Relaxed structures: IrBiS

In IrBiS, every S atom was replaced by Se or Te. Each began in the structure of IrBiS, and the atoms and the lattice relaxed within its symmetry.

IrBiS (P213), relaxed in r2SCAN:
{"group": "P2_13", "cell": {"a": 6.185}, "sites": [["Bi", "4a", 0.129, 0.629, 0.871], ["Ir", "4a", 0.0217, 0.0217, 0.0217], ["S", "4a", 0.1174, 0.8826, 0.3826]]}

IrBiSe (P213), relaxed in r2SCAN:
{"group": "P2_13", "cell": {"a": 6.345}, "sites": [["Bi", "4a", 0.1298, 0.6298, 0.8702], ["Ir", "4a", 0.0132, 0.0132, 0.0132], ["Se", "4a", 0.1207, 0.8793, 0.3793]]}

IrBiTe (P213), relaxed in r2SCAN:
{"group": "P2_13", "cell": {"a": 6.567}, "sites": [["Bi", "4a", 0.1311, 0.6311, 0.8689], ["Ir", "4a", 0.0068, 0.0068, 0.0068], ["Te", "4a", 0.1253, 0.8747, 0.3747]]}

IrBiSe (P213), held on the lattice of IrBiS, relaxed in r2SCAN:
{"group": "P2_13", "cell": {"a": 6.185}, "sites": [["Bi", "4a", 0.1303, 0.6303, 0.8697], ["Ir", "4a", 0.0154, 0.0154, 0.0154], ["Se", "4a", 0.1208, 0.8792, 0.3792]]}

IrBiSe (P213), held on the lattice of IrBiS, relaxed in PBEsol:
{"group": "P2_13", "cell": {"a": 6.133}, "sites": [["Bi", "4a", 0.1313, 0.6313, 0.8687], ["Ir", "4a", 0.0176, 0.0176, 0.0176], ["Se", "4a", 0.1211, 0.8789, 0.3789]]}
